Relaxed structures: CoSn2

The amount of Nb in CoSn2 was varied, by putting it in place of one Sn atom in cells of 24 and 6 atoms. In each cell the atoms and the lattice relaxed.

Nb substituting for Sn in CoSn2 (I4/mcm), 6.25% Nb, relaxed in r2SCAN:
{"group": "Imm2", "cell": {"a": 8.934, "b": 10.858, "c": 8.816}, "sites": [["Co", "8e", 0.2474, 0.3745, 0.7451], ["Co", "8e", 0.2495, 0.3752, 0.2493], ["Nb", "2b", 0, 0.5, 0.1954], ["Sn", "2a", 0, 0, 0.1661], ["Sn", "2a", 0, 0, 0.8317], ["Sn", "2b", 0, 0.5, 0.8463], ["Sn", "4c", 0.1672, 0.5, 0.4961], ["Sn", "4c", 0.1733, 0, 0.4996], ["Sn", "4d", 0, 0.2509, 0.33], ["Sn", "4d", 0, 0.2515, 0.6636], ["Sn", "8e", 0.1646, 0.2549, 0.001]]}

Nb substituting for Sn in CoSn2 (I4/mcm), 6.25% Nb, relaxed in PBEsol:
{"group": "Imm2", "cell": {"a": 8.886, "b": 10.794, "c": 8.774}, "sites": [["Co", "8e", 0.2477, 0.3745, 0.7454], ["Co", "8e", 0.25, 0.3753, 0.2493], ["Nb", "2b", 0, 0.5, 0.1936], ["Sn", "2a", 0, 0, 0.1655], ["Sn", "2a", 0, 0, 0.8325], ["Sn", "2b", 0, 0.5, 0.8475], ["Sn", "4c", 0.1663, 0.5, 0.4964], ["Sn", "4c", 0.1718, 0, 0.4996], ["Sn", "4d", 0, 0.2514, 0.33], ["Sn", "4d", 0, 0.2518, 0.6632], ["Sn", "8e", 0.1644, 0.2546, 0.0009]]}

Nb substituting for Sn in CoSn2 (I4/mcm), 6.25% Nb, relaxed in HSE06:
{"group": "Imm2", "cell": {"a": 8.886, "b": 10.775, "c": 8.78}, "sites": [["Co", "8e", 0.2468, 0.3742, 0.7453], ["Co", "8e", 0.2482, 0.376, 0.2484], ["Nb", "2b", 0, 0.5, 0.1976], ["Sn", "2a", 0, 0, 0.167], ["Sn", "2a", 0, 0, 0.8311], ["Sn", "2b", 0, 0.5, 0.8453], ["Sn", "4c", 0.1685, 0.5, 0.4968], ["Sn", "4c", 0.1733, 0, 0.4983], ["Sn", "4d", 0, 0.2502, 0.33], ["Sn", "4d", 0, 0.2506, 0.6649], ["Sn", "8e", 0.1651, 0.2547, 0.001]]}

Nb substituting for Sn in CoSn2 (I4/mcm), 25% Nb, relaxed in r2SCAN:
6
Lattice="-3.1438 3.1438 2.72 3.1438 -3.1438 2.72 3.0292 3.0292 -2.72" pbc="T T T"
Co 2.953 2.953 -1.36
Sn 2.007 0.965 0
Nb 1.114 4.257 0
Co 2.953 2.953 1.36
Sn 2.126 -1.018 2.72
Sn 0.965 2.007 2.72

Nb substituting for Sn in CoSn2 (I4/mcm), 25% Nb, relaxed in PBEsol:
6
Lattice="-3.1288 3.1288 2.7003 3.1288 -3.1288 2.7003 3.0156 3.0156 -2.7003" pbc="T T T"
Co 2.938 2.938 -1.35
Sn 2.003 0.955 0
Nb 1.108 4.237 0
Co 2.938 2.938 1.35
Sn 2.121 -1.008 2.7
Sn 0.955 2.003 2.7

Nb substituting for Sn in CoSn2 (I4/mcm), 25% Nb, relaxed in HSE06:
6
Lattice="-3.1336 3.1336 2.7055 3.1336 -3.1336 2.7055 3.0073 3.0073 -2.7055" pbc="T T T"
Co 2.936 2.936 -1.353
Sn 1.994 0.957 0
Nb 1.097 4.23 0
Co 2.936 2.936 1.353
Sn 2.11 -1.023 2.706
Sn 0.957 1.994 2.706

Nb substituting for Sn in CoSn2 (I4/mcm), 25% Nb, relaxed in HSEsol:
6
Lattice="-3.106 3.106 2.6801 3.106 -3.106 2.6801 2.9826 2.9826 -2.6801" pbc="T T T"
Co 2.914 2.914 -1.34
Sn 1.979 0.95 0
Nb 1.085 4.191 0
Co 2.914 2.914 1.34
Sn 2.09 -1.016 2.68
Sn 0.95 1.979 2.68
